Relaxed structures: LiAlO2

In LiAlO2, a fraction x of the Al atoms was replaced by Ga. Every composition used one cell of 12 atoms with 3 of these sites, and the atoms and the lattice relaxed.

LiAlO2 (R-3m), relaxed in revPBE (our DFT code):
{"group": "R-3m", "cell": {"a": 2.844, "c": 14.517}, "sites": [["Al", "3b", 0, 0, 0.5], ["Li", "3a", 0, 0, 0], ["O", "6c", 0, 0, 0.2379]]}

LiAlO2 (R-3m), relaxed in r2SCAN+D3(BJ)-ATM (our DFT code):
{"group": "R-3m", "cell": {"a": 2.79, "c": 14.091}, "sites": [["Al", "3b", 0, 0, 0.5], ["Li", "3a", 0, 0, 0], ["O", "6c", 0, 0, 0.2388]]}

Li3Al2GaO6 (C2/m), relaxed in PBEsol (VASP):
{"group": "C2/m", "cell": {"a": 4.923, "b": 8.526, "c": 5.035, "beta": 109.04}, "sites": [["Al", "4h", 0, 0.3333, 0.5], ["Ga", "2c", 0, 0, 0.5], ["Li", "2b", 0, 0.5, 0], ["Li", "4g", 0, 0.1674, 0], ["O", "4i", 0.2294, 0.5, 0.7202], ["O", "8j", 0.245, 0.1718, 0.719]]}

Li3Al2GaO6 (C2/m), relaxed in revPBE (our DFT code):
{"group": "C2/m", "cell": {"a": 5.0, "b": 8.66, "c": 5.151, "beta": 108.89}, "sites": [["Al", "4h", 0, 0.3334, 0.5], ["Ga", "2c", 0, 0, 0.5], ["Li", "2b", 0, 0.5, 0], ["Li", "4g", 0, 0.1681, 0], ["O", "4i", 0.228, 0.5, 0.7175], ["O", "8j", 0.2443, 0.1721, 0.7163]]}

Li3Al2GaO6 (C2/m), relaxed in r2SCAN+D3(BJ)-ATM (our DFT code):
{"group": "C2/m", "cell": {"a": 4.899, "b": 8.486, "c": 5.002, "beta": 109.07}, "sites": [["Al", "4h", 0, 0.3333, 0.5], ["Ga", "2c", 0, 0, 0.5], ["Li", "2b", 0, 0.5, 0], ["Li", "4g", 0, 0.1677, 0], ["O", "4i", 0.2297, 0.5, 0.72], ["O", "8j", 0.2448, 0.1717, 0.7188]]}

Li3Al2GaO6 (C2/m), relaxed in PBE (SIESTA):
{"group": "C2/m", "cell": {"a": 4.984, "b": 8.631, "c": 5.114, "beta": 108.99}, "sites": [["Al", "4h", 0, 0.3333, 0.5], ["Ga", "2c", 0, 0, 0.5], ["Li", "2b", 0, 0.5, 0], ["Li", "4g", 0, 0.1677, 0], ["O", "4i", 0.228, 0.5, 0.7196], ["O", "8j", 0.2454, 0.1724, 0.7181]]}

Li3AlGa2O6 (C2/m), relaxed in PBEsol (VASP):
{"group": "C2/m", "cell": {"a": 4.989, "b": 8.639, "c": 5.068, "beta": 109.18}, "sites": [["Al", "2d", 0, 0.5, 0.5], ["Ga", "4h", 0, 0.1667, 0.5], ["Li", "2a", 0, 0, 0], ["Li", "4g", 0, 0.3345, 0], ["O", "4i", 0.2487, 0.5, 0.2784], ["O", "8j", 0.2357, 0.3385, 0.7231]]}

Li3AlGa2O6 (C2/m), relaxed in revPBE (our DFT code):
{"group": "C2/m", "cell": {"a": 5.071, "b": 8.784, "c": 5.188, "beta": 109.02}, "sites": [["Al", "2d", 0, 0.5, 0.5], ["Ga", "4h", 0, 0.1668, 0.5], ["Li", "2a", 0, 0, 0], ["Li", "4g", 0, 0.3354, 0], ["O", "4i", 0.2492, 0.5, 0.2811], ["O", "8j", 0.2344, 0.3388, 0.7204]]}

LiGaO2 (R-3m), relaxed in revPBE (our DFT code):
{"group": "R-3m", "cell": {"a": 2.967, "c": 14.803}, "sites": [["Ga", "3b", 0, 0, 0.5], ["Li", "3a", 0, 0, 0], ["O", "6c", 0, 0, 0.2411]]}

LiGaO2 (started in R-3m), relaxed in r2SCAN+D3(BJ)-ATM (our DFT code):
{"group": "C2/m", "cell": {"a": 5.024, "b": 2.901, "c": 5.063, "beta": 109.26}, "sites": [["Ga", "2d", 0, 0.5, 0.5], ["Li", "2a", 0, 0, 0], ["O", "4i", 0.2416, 0, 0.7255]]}

LiGaO2 (R-3m), relaxed in PBE (SIESTA):
{"group": "R-3m", "cell": {"a": 2.96, "c": 14.702}, "sites": [["Ga", "3b", 0, 0, 0.5], ["Li", "3a", 0, 0, 0], ["O", "6c", 0, 0, 0.2419]]}
